Crystal record: CaPd3Ge (Imma)

CaPd3Ge was derived from BaPd3Ge (Imma) by replacing Ba by Ca.

Structure relaxed by r2SCAN in our DFT code. Relaxed separately: the hybrid HSE06 (our DFT code), PBEsol (our DFT code) and the machine-learned potential PET-OMat-S.

Computing times, on virtual CPUs of a shared AMD EPYC server
Method | k-points | One run
r2SCAN (our DFT code) | 6×6×6 | 87 s on 1 CPU
PBEsol (our DFT code) | 6×6×6 | 50 s on 1 CPU
r2SCAN+rVV10 (our DFT code) | 6×6×6 | 54 s on 1 CPU
r2SCAN-L (VASP) | 6×6×6 | not given
HSE06 (our DFT code) | 6×6×6 | 71 s on 8 CPUs
PET-OMat-S | n/a | under 1 s on 1 CPU
One run is the wall time to compute the 10-atom cell from scratch, at fixed geometry with those k-points, plus any analysis of its bands, orbitals and charges, which differs between methods.

The cell's proportions changed by 29% as it relaxed. HSE06 tends to make a metal's bands too wide and its moments too large, so a GGA is often nearer to measurement. The density of states is a broadened average over interpolated bands, and can be 20% or more from the value at the Fermi level itself.

Property | r2SCAN | HSE06 | PBEsol | PET-OMat-S
Formation energy (eV/atom) | −0.615 | −0.739 | −0.594 | −0.605
Volume per atom (Å³) | 18.51 | 19.42 | 17.80 | 18.85
Bulk modulus (GPa) | 63 | n/a | 100 | 70
Density of states at E_F (states/eV per atom) | 0.40 | 0.35 | 0.46 | n/a
Shear modulus (GPa) | 25 | n/a | 33 | 23
Debye temperature from elasticity (K) | 225 | n/a | 259 | 219
Highest phonon at Γ (cm⁻¹) | n/a | n/a | 293 | 278

It has no band gap in r2SCAN, and the states at the Fermi level are mainly Pd d and Ge p. It has none in HSE06 either.

At 0 K, PBEsol finds no imaginary vibration at the zone centre, though PET-OMat-S finds it unstable, with imaginary vibration in a supercell of 80 atoms (down to 25i cm⁻¹).

Orthorhombic, Imma (No. 74), with a = 5.501 Å, b = 7.939 Å, c = 8.475 Å
Ge 4a (0, 0, 0)
Pd 4e (0, 3/4, 0.164), 8g (1/4, 0.041, 1/4)
Ca 4e (0, 1/4, 0.497)